Tetragonal BaCo2B2O6 from first principles

The starting structure is that of SrCu2B2O6 (I4cm), with Cu replaced by Co, and Sr replaced by Ba.

Method
VASP relaxed the atoms and the lattice in PBE+U, with PBE PAW potentials (B, O, Co, Ba_sv_GW), a 520 eV cutoff, Gaussian smearing of 0.05 eV, U = 3.32 eV on Co d and 4×4×4 k-points along the computed cell's own vectors. r2SCAN was run once at that geometry, with no U, from the same starting spins. The spins are collinear and spin–orbit coupling is left out, so no moment has an orbital part. An atom's moment is the part within a sphere round it, so the atoms' moments needn't add up to the cell's. In a test, such moments on V to Ni lay typically 0.2 to 0.4 μB from measured ordered moments. In a test, a search of spin orders like the one below ended with antiparallel spins for three in four known antiferromagnets, and with parallel ones for seven in eight ferromagnets.

Computing times, on virtual CPUs of a shared Intel Xeon server
Method | k-points | Work | Runs | Total CPU time
PBE+U (VASP) | 4×4×4 | 1 cell of 22 atoms, relaxed | 7 | 2.3 h
r2SCAN (VASP) | 4×4×4 | 1 cell of 22 atoms, fixed geometry | 1 | 57 min
A total includes any relaxation, mostly from another method's geometry, and further runs for band edges, spin states, other properties or references, whose cells and meshes can differ.

The PBE+U formation energy is against the pure elements, each relaxed by the same method but with no U on Co. It includes the fitted corrections of Wang et al. (2021) that the Materials Project uses: −0.687 eV for each O and −1.638 eV for each Co. In a test on known compounds, such values lay typically 0.05 eV per atom from measured enthalpies, and over 0.18 in one case of ten. It doesn't show whether the crystal is stable against other compounds.

Structure
The crystal is tetragonal (I4/mcm). Its 22-atom cell in JSON:
{"lattice_angstrom": [[-4.6508, 4.6508, 3.6637], [4.6508, -4.6508, 3.6637], [4.6508, 4.6508, -3.6637]], "species": ["B", "B", "B", "B", "O", "O", "O", "O", "O", "O", "O", "O", "O", "O", "O", "O", "Co", "Co", "Co", "Co", "Ba", "Ba"], "fractional": [[0.4546, 0.9546, 0.9059], [0.0487, 0.5487, 0.0941], [0.5487, 0.4546, 0.5], [0.9546, 0.0487, 0.5], [0.8492, 0.1541, 0.5], [0.6541, 0.3492, 0.5], [0.1541, 0.6541, 0.3049], [0.3492, 0.8492, 0.6951], [0.4234, 0.101, 0.0211], [0.0799, 0.4023, 0.9789], [0.5799, 0.601, 0.6776], [0.9234, 0.9023, 0.3224], [0.101, 0.0799, 0.6776], [0.4023, 0.4234, 0.3224], [0.601, 0.9234, 0.0211], [0.9023, 0.5799, 0.9789], [0.636, 0.136, 0.2688], [0.8673, 0.3673, 0.7312], [0.3673, 0.636, 0.5], [0.136, 0.8673, 0.5], [0.0016, 0.0016, 0.0], [0.5016, 0.5016, 0.0]]}

Spin moments in μB, in the same order of atoms:
PBE+U: 0.00 0.00 0.00 0.00 0.00 0.00 0.00 0.00 0.07 −0.07 0.07 −0.07 −0.06 0.06 0.06 −0.06 2.71 −2.71 2.71 −2.71 0.00 0.00
r2SCAN: 0.00 0.00 0.00 0.00 −0.01 0.01 −0.01 0.01 0.08 −0.08 0.08 −0.08 −0.07 0.07 0.07 −0.07 2.68 −2.68 2.68 −2.68 0.00 0.00

Results
Net spin moment of the 22-atom cell: PBE+U gives 0.00 μB, r2SCAN gives 0.00 μB
Formation energy: PBE+U gives −2.383 eV/atom
Volume: PBE+U gives 14.41 Å³ per atom

In PBE+U the state given has antiparallel spins that cancel, and a gap at the computed k-points. Its spins started with sizes of 4 μB on Co. The crystal was first relaxed from a start with parallel spins, and two other patterns of signs were then tried at that geometry. The lower lay 6 meV per atom of Co below the first state, so it was relaxed in its turn and is the one given. The first had parallel spins, with a net moment of 12.00 μB for this cell. So small a difference leaves the true order open. The relaxation kept the symmetry of the atoms and their starting spins. Any distortions of under 0.02 Å were then averaged out. The crystal started in the space group I4cm and ended in I4/mcm. That change may belong to this one state at 0 K, and need not be seen in a sample.